Crystal record: TaRuCu2 (Pmmn)

This crystal was built from TaNiCu2 (Pmmn) by replacing Ni by Ru.

We optimised the atoms and lattice with plane-wave r2SCAN in VASP, keeping the symmetry. For comparison we relaxed it with the machine-learned potential SevenNet-l3i5.

Computing times, on virtual CPUs of a shared Intel Xeon server
Method | k-points | One run
r2SCAN (VASP) | 9×7×8 | 2.4 min on 8 CPUs
SevenNet-l3i5 | n/a | under 1 s on 1 CPU
One run is the wall time to compute the 8-atom cell from scratch, at fixed geometry with those k-points, plus any analysis of its bands, orbitals and charges, which differs between methods.

A machine-learned potential finds that this structure, once disturbed, distorts and gains at least 10 meV per atom. The density of states is a broadened average over interpolated bands, and can be 20% or more from the value at the Fermi level itself.

The crystal is orthorhombic (Pmmn). Its primitive cell in POSCAR format:
TaRuCu2
1.0
4.4114 0 0
0 5.1237 0
0 0 4.8286
Ru Cu Ta
2 4 2
Direct
0.5 0 0.1571
0 0.5 0.8429
0.5 0.7527 0.6372
0 0.7473 0.3628
0.5 0.2473 0.6372
0 0.2527 0.3628
0.5 0.5 0.1366
0 0 0.8634

At 0 K, SevenNet-l3i5 finds no imaginary vibration in a supercell of 64 atoms.

Property | Method and value
Formation energy (eV/atom) | r2SCAN gives −0.085, SevenNet-l3i5 gives −0.182
Volume per atom (Å³) | r2SCAN gives 13.64, SevenNet-l3i5 gives 13.86
Bulk modulus (GPa) | SevenNet-l3i5 gives 194
Density of states at E_F (states/eV per atom) | r2SCAN gives 0.63

It has no band gap in r2SCAN, and the states at the Fermi level are mainly Ru d, Ta d and Cu d.